Relaxed structures: Au7Ag5

Films of Au7Ag5 with (010) faces were cut to different thicknesses. Each has the bulk's composition, and bare surfaces. Indices refer to the conventional cell of the ordered crystal (C2/m). On the cubic axes of the simpler crystal in which Ag and Au aren't told apart, (010) is of the type {110}. The in-plane lattice was held at the bulk's, and all atoms relaxed.

Au7Ag5 (C2/m), relaxed in PBEsol:
{"group": "C2/m", "cell": {"a": 4.981, "b": 8.643, "c": 9.526, "beta": 100.04}, "sites": [["Ag", "2a", 0, 0, 0], ["Ag", "4h", 0, 0.1662, 0.5], ["Ag", "4i", 0.2488, 0, 0.7503], ["Au", "2d", 0, 0.5, 0.5], ["Au", "4g", 0, 0.3329, 0], ["Au", "8j", 0.2485, 0.3337, 0.7487]]}

The (010) surface of Au7Ag5 (C2/m), 4.3 Å film, relaxed in r2SCAN:
12
Lattice="9.6336 -0.0171 0 -0.8874 4.9527 0 0 0 15.8898" pbc="T T F"
Au 0 0 6.514
Au 7.032 1.112 6.536
Ag 4.373 2.468 6.538
Au 1.714 3.823 6.536
Au 4.817 -0.009 7.945
Ag 2.157 1.319 7.945
Ag -0.444 2.476 7.945
Ag 6.589 3.616 7.945
Au 0 0 9.376
Au 7.032 1.112 9.354
Ag 4.373 2.468 9.352
Au 1.714 3.823 9.354

The (010) surface of Au7Ag5 (C2/m), 4.3 Å film, relaxed in PBEsol:
12
Lattice="9.5273 0.0005 0 -0.8687 4.9047 0 0 0 15.8898" pbc="T T F"
Au 0 0 6.54
Au 6.949 1.138 6.556
Ag 4.329 2.453 6.557
Au 1.709 3.767 6.556
Au 4.764 0 7.945
Ag 2.141 1.292 7.945
Ag -0.434 2.452 7.945
Ag 6.517 3.613 7.945
Au 6.949 1.138 9.334
Ag 4.329 2.453 9.332
Au 1.709 3.767 9.334
Au 0 0 9.35

The (010) surface of Au7Ag5 (C2/m), 8.6 Å film, relaxed in r2SCAN:
24
Lattice="9.6336 -0.0171 0 -0.8874 4.9527 0 0 0 20.2117" pbc="T T F"
Ag 4.373 2.468 6.51
Au 0 0 6.559
Au 7.022 1.177 6.587
Au 1.724 3.758 6.587
Au 4.817 -0.009 7.831
Ag -0.444 2.476 7.83
Ag 2.177 1.273 7.856
Ag 6.569 3.662 7.856
Au 0 0 9.444
Au 6.98 1.186 9.432
Ag 4.373 2.468 9.371
Au 1.767 3.749 9.432
Ag 4.817 -0.009 10.84
Au 2.21 1.273 10.779
Au -0.444 2.476 10.767
Au 6.536 3.663 10.779
Ag 0 0 12.381
Ag 7.013 1.186 12.356
Au 4.373 2.468 12.381
Ag 1.734 3.75 12.356
Au 2.168 1.282 13.625
Au 6.578 3.653 13.625
Ag 4.817 -0.009 13.701
Au -0.444 2.476 13.653

The (010) surface of Au7Ag5 (C2/m), 8.6 Å film, relaxed in PBEsol:
24
Lattice="9.5273 0.0005 0 -0.8687 4.9047 0 0 0 20.2117" pbc="T T F"
Au 0 0 6.598
Au 6.946 1.183 6.621
Ag 4.329 2.453 6.558
Au 1.712 3.722 6.621
Au 4.764 0 7.865
Ag 2.158 1.261 7.886
Ag -0.434 2.452 7.866
Ag 6.501 3.644 7.886
Au 0 0 9.441
Au 6.908 1.193 9.434
Ag 4.329 2.453 9.385
Au 1.75 3.712 9.434
Ag 4.764 0 10.827
Au 2.185 1.26 10.778
Au -0.434 2.452 10.771
Au 6.474 3.645 10.778
Ag 0 0 12.346
Ag 6.935 1.192 12.326
Au 4.329 2.453 12.347
Ag 1.723 3.713 12.326
Au 2.146 1.269 13.59
Au -0.434 2.452 13.614
Au 6.512 3.636 13.59
Ag 4.764 0 13.654

The (010) surface of Au7Ag5 (C2/m), 13.0 Å film, relaxed in r2SCAN:
36
Lattice="9.6336 -0.0171 0 -0.8874 4.9527 0 0 0 24.5336" pbc="T T F"
Au 0 0 6.528
Au 7.028 1.179 6.55
Ag 4.373 2.468 6.476
Au 1.718 3.756 6.55
Au 4.817 -0.009 7.793
Ag -0.444 2.476 7.829
Ag 2.177 1.269 7.853
Ag 6.569 3.667 7.853
Ag 4.373 2.468 9.329
Au 0 0 9.404
Au 6.981 1.205 9.389
Au 1.765 3.731 9.389
Ag 4.817 -0.009 10.795
Au 2.21 1.253 10.811
Au -0.444 2.476 10.803
Au 6.537 3.682 10.811
Ag 0 0 12.267
Ag 7.008 1.211 12.267
Au 4.373 2.468 12.267
Ag 1.739 3.725 12.267
Ag 4.817 -0.009 13.738
Au 2.21 1.253 13.723
Au -0.444 2.476 13.731
Au 6.537 3.682 13.723
Au 0 0 15.13
Au 6.981 1.205 15.145
Au 1.765 3.731 15.145
Ag 4.373 2.468 15.205
Au 4.817 -0.009 16.74
Ag 2.177 1.269 16.68
Ag -0.444 2.476 16.705
Ag 6.569 3.667 16.68
Au 0 0 18.006
Au 7.028 1.179 17.984
Au 1.718 3.756 17.984
Ag 4.373 2.468 18.057

The (010) surface of Au7Ag5 (C2/m), 13.0 Å film, relaxed in PBEsol:
36
Lattice="9.5273 0.0005 0 -0.8687 4.9047 0 0 0 24.5336" pbc="T T F"
Au 0 0 6.599
Au 6.95 1.185 6.618
Ag 4.329 2.453 6.558
Au 1.709 3.721 6.618
Au 4.764 0 7.863
Ag 2.157 1.258 7.911
Ag -0.434 2.452 7.89
Ag 6.502 3.647 7.911
Au 0 0 9.432
Au 6.91 1.207 9.422
Ag 4.329 2.453 9.374
Au 1.749 3.698 9.422
Ag 4.764 0 10.819
Au 2.182 1.243 10.83
Au -0.434 2.452 10.822
Au 6.476 3.662 10.83
Ag 0 0 12.267
Ag 6.93 1.213 12.267
Au 4.329 2.453 12.267
Ag 1.728 3.692 12.267
Ag 4.764 0 13.715
Au 2.182 1.243 13.704
Au -0.434 2.452 13.712
Au 6.476 3.662 13.704
Au 0 0 15.102
Au 6.91 1.207 15.111
Au 1.749 3.698 15.111
Ag 4.329 2.453 15.159
Ag 2.157 1.258 16.623
Ag -0.434 2.452 16.644
Ag 6.502 3.647 16.623
Au 4.764 0 16.67
Au 0 0 17.935
Au 6.95 1.185 17.915
Au 1.709 3.721 17.915
Ag 4.329 2.453 17.976
